Crystal record: Pt2NiGe2 (Amm2)

The starting structure is that of Pt3Ge2 (Cmcm), with 1/3 of the Pt replaced by Ni in one ordered arrangement.

How was it computed?
We optimised the atoms and lattice with plane-wave PBE in VASP, keeping the symmetry. For comparison we relaxed it with the machine-learned potential MACE-MPA-0.

Computing times, on virtual CPUs of a shared server
Method | k-points | One run
PBE (VASP) | 4×10×10 | 2.2 min on 8 CPUs
r2SCAN (VASP) | 4×10×10 | 5.2 min on 16 CPUs
MACE-MPA-0 | n/a | under 1 s on 1 CPU
One run is the wall time to compute the 10-atom cell from scratch, at fixed geometry with those k-points, plus any analysis of its bands, orbitals and charges, which differs between methods.

A machine-learned potential finds that this structure, once disturbed, distorts and gains at least 6 meV per atom. The density of states is a broadened average over interpolated bands, and can be 20% or more from the value at the Fermi level itself. The properties listed below are for a state with no moment on Ni. The k-mesh alone can make changes of about 3% in the density of states, so its trend here is hardly resolved.

What does the calculation predict?
Formation energy (eV/atom): PBE gives −0.374, MACE-MPA-0 gives −0.385
Volume per atom (Å³): PBE gives 15.56, MACE-MPA-0 gives 15.43
Bulk modulus (GPa): MACE-MPA-0 gives 154
Density of states at E_F (states/eV per atom): PBE gives 0.43

It has no band gap in PBE, and the states at the Fermi level are mainly Pt d and Ni d.

What is known of its stability?
At 0 K, MACE-MPA-0 finds it unstable, with imaginary vibration in a supercell of 80 atoms (down to 47i cm⁻¹).

Where are the atoms?
Orthorhombic, Amm2 (No. 38), with a = 7.502 Å, b = 3.472 Å, c = 11.953 Å
Ni 4c (0.190, 0, 0.8392)
Ge 4c (0.247, 0, 0.4914), 2a (0, 0, 0.2562), 2b (1/2, 0, 0.7594)
Pt 2a (0, 0, 0.0267), 2b (1/2, 0, 0.9663), 4c (0.303, 0, 0.1651)